Zr2HfNbSe8 (C2/m)

This crystal was built from ZrTiSe4 (P2/m) by replacing Ti by Nb, then replacing 50% of the Nb by Hf in an ordered pattern.

How was it computed?
Our DFT code relaxed the cell in r2SCAN+rVV10, with our DFT code's soft PAW datasets, plane waves to 500 eV, Gaussian smearing of 0.1 eV. That geometry also served for the hybrid HSE06 (our DFT code). A copy was also relaxed with rVV10 (our DFT code).

Computing times, on virtual CPUs of a shared AMD EPYC server
Method | k-points | One run
r2SCAN+rVV10 (our DFT code) | 6×6×6 | 1.9 min on 2 CPUs
rVV10 (our DFT code) | 6×6×6 | 77 s on 2 CPUs
MS-B86bl (VASP) | 6×6×6 | not given
r2SCAN (VASP) | 6×6×6 | not given
HSE06 (our DFT code) | 6×6×6 | 73 s on 16 CPUs
One run is the wall time to compute the 12-atom cell from scratch, at fixed geometry with those k-points, plus any analysis of its bands, orbitals and charges, which differs between methods.

HSE06 tends to make a metal's bands too wide and its moments too large, so a GGA is often nearer to measurement. The density of states is a broadened average over interpolated bands, and can be 20% or more from the value at the Fermi level itself.

Where are the atoms?
{"space_group": "C2/m (No. 12)", "abc_angstrom": [12.392, 7.401, 8.911], "angles": [90, 134.02, 90], "sites": [["Hf", "2c", 0, 0, 0.5], ["Nb", "2d", 0, 0.5, 0.5], ["Se", "8j", 0.0472, 0.2541, 0.3388], ["Se", "4i", 0.2088, 0, 0.175], ["Se", "4i", 0.7056, 0, 0.1696], ["Zr", "4e", 0.25, 0.25, 0]]}

What is known of its stability?
At 0 K, r2SCAN+rVV10 finds no imaginary vibration at the zone centre. Its r2SCAN+rVV10 energy of mixing from ZrNbSe4 and ZrHfSe4 in the P2/m structure is +13 meV/atom.

What does the calculation predict?
Formation energy (eV/atom): r2SCAN+rVV10 gives −1.383, rVV10 gives −1.146
Volume per atom (Å³): r2SCAN+rVV10 gives 24.49, rVV10 gives 25.00
Bulk modulus (GPa): rVV10 gives 37
Density of states within 0.4 eV of E_F (states/eV per atom): r2SCAN+rVV10 gives 0.34, HSE06 gives 0.30, rVV10 gives 0.37

It has no band gap in r2SCAN+rVV10, and the states at the Fermi level are mainly Nb d and Se p. It has none in HSE06 either. Local-orbital vdW-DF in the program SIESTA disagrees on the volume per atom, giving 26.92 Å³. The tight-binding model GFN1-xTB has no result, as it relaxes the crystal to another structure.